Relaxed structures: SrNi4O8

In SrNi4O8, every Ni atom was replaced by Pd or Pt. Each began in the structure of SrNi4O8, and the atoms and the lattice relaxed within its symmetry.

SrNi4O8 (R-3m), spin-polarized, relaxed in r2SCAN+rVV10:
{"group": "R-3m", "cell": {"a": 5.645, "c": 17.758}, "sites": [["Ni", "3b", 0, 0, 0.5], ["Ni", "9d", 0, 0.5, 0.5], ["O", "6c", 0, 0, 0.2207], ["O", "18h", 0.0177, 0.5089, 0.7781], ["Sr", "3a", 0, 0, 0]]}

SrPd4O8 (R-3m), unstable to distortion according to a learned potential, relaxed in r2SCAN+rVV10:
{"group": "R-3m", "cell": {"a": 6.173, "c": 17.517}, "sites": [["O", "6c", 0, 0, 0.2244], ["O", "18h", 0.0157, 0.5079, 0.7747], ["Pd", "3b", 0, 0, 0.5], ["Pd", "9d", 0, 0.5, 0.5], ["Sr", "3a", 0, 0, 0]]}

SrPt4O8 (R-3m), unstable to distortion according to a learned potential, relaxed in r2SCAN:
{"group": "R-3m", "cell": {"a": 6.377, "c": 17.271}, "sites": [["O", "6c", 0, 0, 0.2218], ["O", "18h", 0.018, 0.509, 0.7768], ["Pt", "3b", 0, 0, 0.5], ["Pt", "9d", 0, 0.5, 0.5], ["Sr", "3a", 0, 0, 0]]}

SrPt4O8 (R-3m), unstable to distortion according to a learned potential, relaxed in r2SCAN+rVV10:
{"group": "R-3m", "cell": {"a": 6.371, "c": 16.924}, "sites": [["O", "6c", 0, 0, 0.223], ["O", "18h", 0.0145, 0.5072, 0.7762], ["Pt", "3b", 0, 0, 0.5], ["Pt", "9d", 0, 0.5, 0.5], ["Sr", "3a", 0, 0, 0]]}

SrPt4O8 (R-3m), unstable to distortion according to a learned potential, relaxed in HSE06:
{"group": "R-3m", "cell": {"a": 6.292, "c": 17.819}, "sites": [["O", "6c", 0, 0, 0.2194], ["O", "18h", 0.0279, 0.5139, 0.7767], ["Pt", "3b", 0, 0, 0.5], ["Pt", "9d", 0, 0.5, 0.5], ["Sr", "3a", 0, 0, 0]]}

SrPt4O8 (R-3m), held on the lattice of SrNi4O8, relaxed in r2SCAN:
{"group": "R-3m", "cell": {"a": 5.662, "c": 17.858}, "sites": [["O", "6c", 0, 0, 0.2316], ["O", "18h", 0.0184, 0.5092, 0.2367], ["Pt", "3b", 0, 0, 0.5], ["Pt", "9d", 0, 0.5, 0.5], ["Sr", "3a", 0, 0, 0]]}

SrPt4O8 (R-3m), held on the lattice of SrNi4O8, relaxed in PBEsol:
{"group": "R-3m", "cell": {"a": 5.654, "c": 17.556}, "sites": [["O", "6c", 0, 0, 0.2331], ["O", "18h", 0.0187, 0.5094, 0.2377], ["Pt", "3b", 0, 0, 0.5], ["Pt", "9d", 0, 0.5, 0.5], ["Sr", "3a", 0, 0, 0]]}

SrPt4O8 (R-3m), held on the lattice of SrNi4O8, relaxed in r2SCAN+rVV10:
{"group": "R-3m", "cell": {"a": 5.645, "c": 17.759}, "sites": [["O", "6c", 0, 0, 0.2326], ["O", "18h", 0.0189, 0.5095, 0.2373], ["Pt", "3b", 0, 0, 0.5], ["Pt", "9d", 0, 0.5, 0.5], ["Sr", "3a", 0, 0, 0]]}

SrPt4O8 (R-3m), held on the lattice of SrNi4O8, relaxed in HSE06:
{"group": "R-3m", "cell": {"a": 5.645, "c": 17.901}, "sites": [["O", "6c", 0, 0, 0.2295], ["O", "18h", 0.0179, 0.5089, 0.2354], ["Pt", "3b", 0, 0, 0.5], ["Pt", "9d", 0, 0.5, 0.5], ["Sr", "3a", 0, 0, 0]]}
